Monoclinic Au2Ag5 from first principles

Au2Ag5 was modelled from Pt2Ag5 (C2/m) by replacing Pt by Au.

How was it computed?
The geometry is from r2SCAN (our DFT code, 500 eV cutoff) under symmetry constraints. Values from PBEsol (our DFT code), the hybrid HSEsol+SOC (our DFT code) and the machine-learned potential PET-OMat-S follow a separate relaxation.

Computing times, on virtual CPUs of a shared AMD EPYC server
Method | k-points | One run
r2SCAN (our DFT code) | 9×9×6 | 1.8 min on 1 CPU
PBEsol (our DFT code) | 9×9×6 | 60 s on 1 CPU
OFR2 (VASP) | 9×9×6 | not given
r2SCAN+rVV10 (our DFT code) | 9×9×6 | 62 s on 1 CPU
HSE06 (our DFT code) | 7×7×5 | 72 s on 6 CPUs
HSEsol+SOC (our DFT code) | 7×7×5 | 3 min on 16 CPUs
PET-OMat-S | n/a | under 1 s on 1 CPU
One run is the wall time to compute the 7-atom cell from scratch, at fixed geometry with those k-points, plus any analysis of its bands, orbitals and charges, which differs between methods.

HSEsol+SOC tends to make a metal's bands too wide and its moments too large, so a GGA is often nearer to measurement. HSEsol is HSE06's screened hybrid on PBEsol in place of PBE. The density of states is a broadened average over interpolated bands, and can be 20% or more from the value at the Fermi level itself.

Where are the atoms?
Monoclinic, C2/m (No. 12), with a = 9.219 Å, b = 4.088 Å, c = 6.498 Å, β = 97.6°
Ag 2a (0, 0, 0), 4i (0.143, 0, 0.429), 4i (0.430, 0, 0.286)
Au 4i (0.715, 0, 0.145)

What does the calculation predict?
Property | Method and value
Formation energy (eV/atom) | r2SCAN gives −0.058, PBEsol gives −0.044, PET-OMat-S gives −0.057
Volume per atom (Å³) | r2SCAN gives 17.34, PBEsol gives 16.72, HSEsol+SOC gives 16.76, PET-OMat-S gives 17.83
Bulk modulus (GPa) | PBEsol gives 134, PET-OMat-S gives 100
Density of states at E_F (states/eV per atom) | r2SCAN gives 0.25, PBEsol gives 0.26, HSEsol+SOC gives 0.21
Shear modulus (GPa) | PBEsol gives 33, PET-OMat-S gives 23
Debye temperature from elasticity (K) | PBEsol gives 207, PET-OMat-S gives 176
Highest phonon at Γ (cm⁻¹) | r2SCAN gives 150, PBEsol gives 162, PET-OMat-S gives 145

It has no band gap in r2SCAN. It has none in HSE06 or HSEsol+SOC either.

What is known of its stability?
At 0 K, r2SCAN finds no imaginary vibration at the zone centre.